Relaxed structures: NiS2

Films of NiS2 with (110) faces were cut to different thicknesses. Each has the bulk's composition, and bare surfaces. The in-plane lattice was held at the bulk's, and all atoms relaxed.

The (110) surface of NiS2 (Pa-3), 3.9 Å film, relaxed in PBEsol (VASP):
12
Lattice="5.5208 0 0 0 7.8076 0 0 0 16.6546" pbc="T T F"
S 1.858 7.452 6.092
Ni 0.177 7.251 7.467
S 3.425 7.658 7.456
S 2.016 3.495 7.737
S 3.55 4.912 7.748
Ni 0.015 4.204 8.267
Ni 2.776 1.651 8.388
S 0.79 0.944 8.907
S 4.777 2.361 8.917
S 0.665 6.005 9.198
Ni 2.937 6.412 9.188
S 4.618 6.211 10.563

The (110) surface of NiS2 (Pa-3), 5.9 Å film, relaxed in PBEsol (VASP):
18
Lattice="5.5208 0 0 0 7.8076 0 0 0 18.6063" pbc="T T F"
S 1.912 0.076 6.491
S 2.089 3.15 7.44
S 3.445 4.717 7.404
Ni 0.038 7.769 7.618
Ni 0.023 3.994 7.692
S 3.317 0.047 7.994
S 0.657 5.885 8.433
S 0.653 1.144 9.342
Ni 2.76 1.952 9.303
S 4.868 2.76 9.264
Ni 2.76 5.856 9.303
S 4.864 5.827 10.173
S 2.203 3.856 10.612
Ni 5.498 7.717 10.914
Ni 5.483 3.943 10.989
S 3.432 0.754 11.166
S 2.076 6.994 11.202
S 3.609 3.828 12.116

The (110) surface of NiS2 (Pa-3), 7.8 Å film, relaxed in PBEsol (VASP):
24
Lattice="5.5208 0 0 0 7.8076 0 0 0 20.5579" pbc="T T F"
S 1.933 0.116 6.466
S 2.089 3.157 7.444
S 3.471 4.688 7.38
Ni 0.045 7.771 7.584
Ni 0.038 3.986 7.778
S 3.34 0.082 7.944
S 0.685 5.914 8.429
Ni 2.741 1.952 9.306
Ni 2.814 5.892 9.29
S 0.615 1.07 9.37
S 4.893 2.752 9.376
S 4.942 5.882 10.161
S 2.181 3.878 10.397
S 3.375 0.882 11.188
S 2.133 7.008 11.181
Ni 5.501 0 11.252
Ni 0.053 3.867 11.268
S 3.445 3.846 12.129
S 0.579 1.87 12.614
Ni 2.798 5.774 12.78
Ni 2.805 1.988 12.974
S 4.85 6.603 13.114
S 0.71 5.071 13.178
S 4.694 1.836 14.092
